Relaxed structures: SiO2

One point defect at a time was put into SiO2: O vacancy; Si vacancy; H interstitial. The perfect cell has 24 atoms. Its lattice was held, and the atoms relaxed.

A neutral H interstitial in SiO2 (P41212), 24-atom cell, spin-polarized, relaxed in PBE (GPAW):
25
Lattice="0 7.1759 0 0 0 -7.1759 -7.0734 -3.588 3.588" pbc="T T T"
Si -0.012 2.144 -7.168
Si -1.776 0.008 -5.723
O -3.044 0.507 -4.82
O -0.509 6.69 -4.815
O -5.842 -2.376 -4.079
O -4.808 2.367 -4.076
Si -3.537 1.463 -3.588
H -3.537 5.354 -3.588
O -2.266 2.367 -3.1
O -1.231 4.8 -3.096
O -6.565 -0.486 -2.361
O -4.03 0.507 -2.356
Si -1.761 3.589 -2.137
Si -5.297 0.008 -1.453
O -0.5 3.101 -1.221
O -3.023 4.079 -1.219
O -4.799 -1.222 -0.496
O -5.79 1.244 -0.503
Si -7.061 2.144 -0.008
Si -3.537 5.041 0
O -1.283 1.244 0.503
O -2.274 5.954 0.496
O -6.573 3.101 1.221
O -4.051 4.079 1.219
Si -5.312 3.589 2.137
